Relaxed structures: Ge2Si

In Ge2Si, one Ge atom in 16 (site 7 of 8) was replaced by Ga or As. All runs used one cell of 24 atoms, in which the atoms and the lattice relaxed.

Ge2Si (Pm), relaxed in r2SCAN (VASP):
{"group": "Pm", "cell": {"a": 5.579, "b": 3.953, "c": 11.837, "beta": 90.01}, "sites": [["Ge", "1a", 0.7447, 0, 0.8321], ["Ge", "1a", 0.7548, 0, 0.164], ["Ge", "1a", 0.9992, 0, 0.3367], ["Ge", "1b", 0.2439, 0.5, 0.9959], ["Ge", "1b", 0.2446, 0.5, 0.6689], ["Ge", "1b", 0.2546, 0.5, 0.3351], ["Ge", "1b", 0.4993, 0.5, 0.1642], ["Ge", "1b", 0.5097, 0.5, 0.5032], ["Si", "1a", 0.7551, 0, 0.504], ["Si", "1a", 0.9979, 0, 0.6666], ["Si", "1a", 0.9984, 0, 0.9969], ["Si", "1b", 0.4977, 0.5, 0.8326]]}

Ga substituting for Ge (site 7 of 8) in Ge2Si (Pm), 1 in 16, relaxed in r2SCAN (VASP):
24
Lattice="-5.5838 3.9471 0.0035 5.5838 3.9471 -0.0035 0.0074 3.9471 -11.8738" pbc="T T T"
Ge -2.795 5.921 -9.9
Ge 2.79 5.921 -9.943
Ge -1.346 7.894 -9.927
Ge 4.238 7.895 -9.931
Ge -0.001 3.955 -7.867
Ge -4.148 5.921 -7.873
Ge 1.456 5.921 -7.909
Ge -0.001 7.886 -7.867
Si -1.367 3.926 -5.889
Ge -2.731 5.921 -5.877
Ge 2.815 5.921 -5.886
Si -1.367 7.915 -5.889
Si -0.018 3.954 -3.961
Si -0.018 7.888 -3.961
Ge -4.237 5.921 -3.932
Ga 1.362 5.921 -3.931
Ge -1.422 3.931 -2.001
Ge 4.162 3.963 -2.004
Si -2.8 5.921 -2.004
Si 2.758 5.921 -1.99
Ge 1.37 1.974 -0.073
Si -0.008 3.952 -0.042
Ge 1.386 5.921 -0.039
Si -0.008 7.889 -0.042

Ga substituting for Ge (site 7 of 8) in Ge2Si (Pm), 1 in 16, relaxed in PBE (GPAW):
24
Lattice="-5.6586 4.0039 0.0025 5.6586 4.0039 -0.0025 0.0053 4.0039 -12.0373" pbc="T T T"
Ge 2.825 6.006 -10.086
Ge -1.363 8.007 -10.067
Ge 4.295 8.008 -10.07
Ge -2.834 6.006 -10.037
Ge 0 4.012 -7.973
Ge -4.2 6.006 -7.976
Ge 1.479 6.006 -8.016
Ge 0 7.999 -7.973
Si -1.382 3.981 -5.966
Ge -2.76 6.006 -5.953
Ge 2.858 6.006 -5.965
Si -1.382 8.03 -5.966
Si -0.026 4.004 -4.019
Ge -4.3 6.006 -3.986
Ga 1.375 6.006 -3.981
Si -0.026 8.008 -4.019
Ge -1.445 3.988 -2.03
Ge 4.213 4.02 -2.032
Si -2.84 6.006 -2.035
Si 2.798 6.006 -2.009
Ge 1.384 2.002 -0.079
Si -0.008 4.01 -0.048
Ge 1.401 6.006 -0.04
Si -0.008 8.001 -0.048

As substituting for Ge (site 7 of 8) in Ge2Si (Pm), 1 in 16, relaxed in r2SCAN (VASP):
24
Lattice="-5.5589 3.9895 0.0052 5.5589 3.9895 -0.0052 0.0111 3.9895 -11.8101" pbc="T T T"
Ge -2.779 5.984 -9.885
Ge 2.784 5.984 -9.864
Ge -1.366 7.978 -9.873
Ge 4.193 7.98 -9.878
Ge -4.139 5.984 -7.855
Ge 0 3.978 -7.832
Ge 1.395 5.984 -7.849
Ge 0 7.99 -7.832
Ge -2.707 5.984 -5.867
Ge 2.89 5.984 -5.904
Si -1.349 3.997 -5.845
Si -1.349 7.971 -5.845
Si -0.003 3.927 -3.925
Ge -4.168 5.984 -3.902
As 1.349 5.984 -3.919
Si -0.003 8.041 -3.925
Ge -1.425 3.988 -1.985
Ge 4.134 3.991 -1.99
Si -2.775 5.984 -1.965
Si 2.783 5.984 -1.972
Ge 1.321 5.984 -0.068
Ge 1.35 1.995 -0.05
Si -0.012 3.977 -0.034
Si 5.547 4.002 -0.04

As substituting for Ge (site 7 of 8) in Ge2Si (Pm), 1 in 16, relaxed in PBE (GPAW):
24
Lattice="-5.6758 4.0217 0.0036 5.6758 4.0217 -0.0036 0.0076 4.0217 -12.0379" pbc="T T T"
Ge -2.842 6.033 -10.078
Ge 2.837 6.033 -10.059
Ge -1.391 8.042 -10.065
Ge 4.285 8.045 -10.069
Ge -0.002 4.013 -7.982
Ge -4.221 6.033 -8.011
Ge 1.437 6.033 -8.005
Ge -0.002 8.052 -7.982
Si -1.364 4.034 -5.954
Ge -2.77 6.033 -5.984
Ge 2.955 6.033 -6.02
Si -1.364 8.031 -5.954
Si -0.024 3.97 -4.002
Ge -4.259 6.033 -3.981
As 1.389 6.033 -3.993
Si -0.024 8.096 -4.002
Ge -1.455 4.024 -2.021
Ge 4.221 4.019 -2.024
Si -2.855 6.033 -2.005
Si 2.829 6.033 -2.003
Ge 1.353 6.033 -0.062
Ge 1.378 2.011 -0.049
Si -0.019 4.011 -0.037
Si 5.657 4.033 -0.04
